Relaxed structures: In2AlP3

In In2AlP3, every Al atom was replaced by B, Ga or Au. Each began in the structure of In2AlP3, and the atoms and the lattice relaxed within its symmetry.

In2GaP3 (P3m1), held on the lattice of In2AlP3, relaxed in PBEsol:
{"group": "P3m1", "cell": {"a": 4.058, "c": 9.951}, "sites": [["Ga", "1b", "1/3", "2/3", 0.3337], ["In", "1a", 0, 0, 0.007], ["In", "1c", "2/3", "1/3", 0.6609], ["P", "1a", 0, 0, 0.2629], ["P", "1b", "1/3", "2/3", 0.5701], ["P", "1c", "2/3", "1/3", 0.9154]]}
